Relaxed structures: Ce3Pt3Bi4

In Ce3Pt3Bi4, one Bi atom in 16 was replaced by Si, Ge or Pb. All runs used one cell of 40 atoms, in which the atoms and the lattice relaxed.

Ce3Pt3Bi4 (I-43d), relaxed in PBEsol (VASP):
{"group": "I-43d", "cell": {"a": 9.908}, "sites": [["Bi", "16c", 0.0885, 0.0885, 0.0885], ["Ce", "12a", 0, 0.25, 0.375], ["Pt", "12b", 0, 0.25, 0.875]]}

Ce3Pt3Bi4 (I-43d), relaxed in LDA (our DFT code):
{"group": "I-43d", "cell": {"a": 9.842}, "sites": [["Bi", "16c", 0.0886, 0.0886, 0.0886], ["Ce", "12a", 0, 0.25, 0.375], ["Pt", "12b", 0, 0.25, 0.875]]}

Si substituting for Bi in Ce3Pt3Bi4 (I-43d), 1 in 16, spin-polarized, relaxed in PBEsol (VASP):
{"group": "R3", "cell": {"a": 13.989, "c": 17.113}, "sites": [["Bi", "3a", 0, 0, 0.0889], ["Bi", "3a", 0, 0, 0.3404], ["Bi", "3a", 0, 0, 0.5893], ["Bi", "9b", 0.1044, 0.3877, 0.8045], ["Bi", "9b", 0.1075, 0.392, 0.3075], ["Bi", "9b", 0.1087, 0.7169, 0.0543], ["Bi", "9b", 0.1089, 0.7168, 0.553], ["Ce", "9b", 0.0397, 0.8293, 0.7079], ["Ce", "9b", 0.0412, 0.8332, 0.209], ["Ce", "9b", 0.0425, 0.2091, 0.4604], ["Ce", "9b", 0.0425, 0.2073, 0.958], ["Pt", "9b", 0.1672, 0.4596, 0.9579], ["Pt", "9b", 0.1675, 0.7091, 0.7084], ["Pt", "9b", 0.1684, 0.7108, 0.2085], ["Pt", "9b", 0.1812, 0.4846, 0.462], ["Si", "3a", 0, 0, 0.8074]]}

Ge substituting for Bi in Ce3Pt3Bi4 (I-43d), 1 in 16, relaxed in PBEsol (VASP):
{"group": "R3", "cell": {"a": 13.958, "c": 17.135}, "sites": [["Bi", "3a", 0, 0, 0.0894], ["Bi", "3a", 0, 0, 0.3393], ["Bi", "3a", 0, 0, 0.589], ["Bi", "9b", 0.1048, 0.3903, 0.8037], ["Bi", "9b", 0.1058, 0.3924, 0.3053], ["Bi", "9b", 0.1071, 0.7152, 0.0536], ["Bi", "9b", 0.1084, 0.7174, 0.5538], ["Ce", "9b", 0.0391, 0.8337, 0.7097], ["Ce", "9b", 0.0413, 0.8329, 0.2086], ["Ce", "9b", 0.0418, 0.2018, 0.9552], ["Ce", "9b", 0.0421, 0.2088, 0.4588], ["Ge", "3a", 0, 0, 0.8339], ["Pt", "9b", 0.167, 0.4579, 0.9578], ["Pt", "9b", 0.1671, 0.7098, 0.7089], ["Pt", "9b", 0.1684, 0.7109, 0.2078], ["Pt", "9b", 0.176, 0.4754, 0.4596]]}

Pb substituting for Bi in Ce3Pt3Bi4 (I-43d), 1 in 16, relaxed in PBEsol (VASP):
{"group": "R3", "cell": {"a": 14.014, "c": 17.14}, "sites": [["Bi", "3a", 0, 0, 0.0878], ["Bi", "3a", 0, 0, 0.3389], ["Bi", "3a", 0, 0, 0.5893], ["Bi", "9b", 0.1072, 0.7147, 0.0535], ["Bi", "9b", 0.1075, 0.3928, 0.8036], ["Bi", "9b", 0.1075, 0.3922, 0.3037], ["Bi", "9b", 0.1082, 0.7154, 0.5536], ["Ce", "9b", 0.0413, 0.2081, 0.4586], ["Ce", "9b", 0.0415, 0.8332, 0.2081], ["Ce", "9b", 0.0415, 0.8339, 0.7088], ["Ce", "9b", 0.0416, 0.2082, 0.9576], ["Pb", "3a", 0, 0, 0.8414], ["Pt", "9b", 0.1663, 0.7083, 0.7086], ["Pt", "9b", 0.1668, 0.7081, 0.2082], ["Pt", "9b", 0.1669, 0.4587, 0.9583], ["Pt", "9b", 0.167, 0.4599, 0.4582]]}

Pb substituting for Bi in Ce3Pt3Bi4 (I-43d), 1 in 16, relaxed in LDA (our DFT code):
{"group": "R3", "cell": {"a": 13.92, "c": 17.026}, "sites": [["Bi", "3a", 0, 0, 0.0879], ["Bi", "3a", 0, 0, 0.3389], ["Bi", "3a", 0, 0, 0.5894], ["Bi", "9b", 0.1072, 0.7146, 0.0535], ["Bi", "9b", 0.1073, 0.3929, 0.8036], ["Bi", "9b", 0.1073, 0.3923, 0.3036], ["Bi", "9b", 0.1081, 0.7154, 0.5536], ["Ce", "9b", 0.0414, 0.2081, 0.4586], ["Ce", "9b", 0.0414, 0.8338, 0.7089], ["Ce", "9b", 0.0415, 0.8331, 0.2082], ["Ce", "9b", 0.0417, 0.2081, 0.9576], ["Pb", "3a", 0, 0, 0.8414], ["Pt", "9b", 0.1663, 0.7083, 0.7086], ["Pt", "9b", 0.1669, 0.7082, 0.2082], ["Pt", "9b", 0.1669, 0.4587, 0.9583], ["Pt", "9b", 0.1671, 0.4599, 0.4581]]}
